AgInTeSe (P1)

AgInTeSe was derived from AgInTe2 (I-42d) by replacing 50% of the Te by Se in an ordered pattern, then rearranging the Se and Te atoms into a pattern of space group P1.

Structure relaxed by HSE06 in the program VASP. Relaxed separately: r2SCAN (VASP) and the machine-learned potential MACE-MPA-0.

Computing times, on virtual CPUs of a shared Intel Xeon server
Method | k-points | One run
HSE06 (VASP) | 2×2×2 | 15 min on 16 CPUs
r2SCAN (VASP) | 4×4×3 | 4.1 min on 8 CPUs
MACE-MPA-0 | n/a | under 1 s on 1 CPU
One run is the wall time to compute the 16-atom cell from scratch, at fixed geometry with those k-points, plus any analysis of its bands, orbitals and charges, which differs between methods. Semilocal runs correct the energies, forces and stresses of HSE06 (VASP) for a coarse k-mesh, and a single run's time leaves them out.

Spin-orbit coupling is left out of the properties listed below, though the crystal holds Te. The HSE06 k-mesh is coarse, which can put its gap about 0.05 eV off.

Property | HSE06 | r2SCAN | MACE-MPA-0
Band gap (eV) | 0.90 | 0.36 | n/a
Formation energy (eV/atom) | −0.477 | −0.443 | −0.375
Volume per atom (Å³) | 31.12 | 30.96 | 32.06
Bulk modulus (GPa) | n/a | n/a | 38

In HSE06 the valence edge is mainly Te p, Se p and Ag d. optPBE-vdW typically makes a semiconductor's gap 1.0 eV too narrow. OptPBE-vdW in the program VASP disagrees on the band gap, giving 0.00 eV. PBEsol in the program VASP disagrees on the band gap, giving 0.00 eV.

At 0 K, MACE-MPA-0 finds no imaginary vibration in a supercell of 64 atoms. In HSE06 another ordering, of space group Cc, lies 4 meV/atom lower.

The crystal is triclinic (P1). Its primitive cell in extended XYZ format, in Å:
16
Lattice="-3.1687 3.1387 6.1517 3.2116 -3.1791 6.194 6.384 6.3216 0.0011" pbc="T T T"
Ag 0.101 3.084 3.05
Ag 3.292 6.377 9.123
Ag -0.021 0.024 0.186
Ag 3.216 2.982 6.14
In 3.108 -0.039 3.124
In 6.394 3.163 9.172
In 0.066 0.025 6.214
In 6.349 0.043 6.222
Se 1.587 1.468 4.63
Se 7.912 4.772 7.747
Se -1.468 1.582 7.676
Se 4.861 1.56 7.747
Te 4.828 4.788 10.809
Te 1.607 4.685 7.693
Te 1.611 1.494 10.819
Te 4.802 4.741 4.614